Relaxed structures: V5Sn

In V5Sn, a fraction x of the V atoms was replaced by W. Every composition used one cell of 6 atoms with 5 of these sites, and the atoms and the lattice relaxed.

V5Sn (Cmmm), relaxed in PBEsol (VASP):
{"group": "Cmmm", "cell": {"a": 4.328, "b": 12.418, "c": 3.158}, "sites": [["Sn", "2c", 0, 0.5, 0.5], ["V", "2a", 0, 0, 0], ["V", "4i", 0, 0.3169, 0], ["V", "4j", 0, 0.163, 0.5]]}

V4WSn (Cmmm), relaxed in PBEsol (VASP):
{"group": "Cmmm", "cell": {"a": 4.391, "b": 12.43, "c": 3.228}, "sites": [["Sn", "2c", 0, 0.5, 0.5], ["V", "4i", 0, 0.3194, 0], ["V", "4j", 0, 0.1658, 0.5], ["W", "2a", 0, 0, 0]]}

V2W3Sn (Cmmm), relaxed in PBEsol (VASP):
{"group": "Cmmm", "cell": {"a": 4.35, "b": 13.028, "c": 3.259}, "sites": [["Sn", "2c", 0, 0.5, 0.5], ["V", "4j", 0, 0.1639, 0.5], ["W", "2a", 0, 0, 0], ["W", "4i", 0, 0.3242, 0]]}

VW4Sn (Amm2), relaxed in PBEsol (VASP):
{"group": "Amm2", "cell": {"a": 3.244, "b": 4.414, "c": 13.292}, "sites": [["Sn", "2b", 0.5, 0, 0.5002], ["V", "2b", 0.5, 0, 0.8346], ["W", "2a", 0, 0, 0.3279], ["W", "2a", 0, 0, 0.6757], ["W", "2a", 0, 0, 0.996], ["W", "2b", 0.5, 0, 0.1655]]}

W5Sn (Cmmm), relaxed in r2SCAN (VASP):
{"group": "Cmmm", "cell": {"a": 4.497, "b": 13.586, "c": 3.252}, "sites": [["Sn", "2c", 0, 0.5, 0.5], ["W", "2a", 0, 0, 0], ["W", "4i", 0, 0.3272, 0], ["W", "4j", 0, 0.1663, 0.5]]}

W5Sn (Cmmm), relaxed in PBEsol (VASP):
{"group": "Cmmm", "cell": {"a": 4.472, "b": 13.548, "c": 3.229}, "sites": [["Sn", "2c", 0, 0.5, 0.5], ["W", "2a", 0, 0, 0], ["W", "4i", 0, 0.3275, 0], ["W", "4j", 0, 0.1666, 0.5]]}
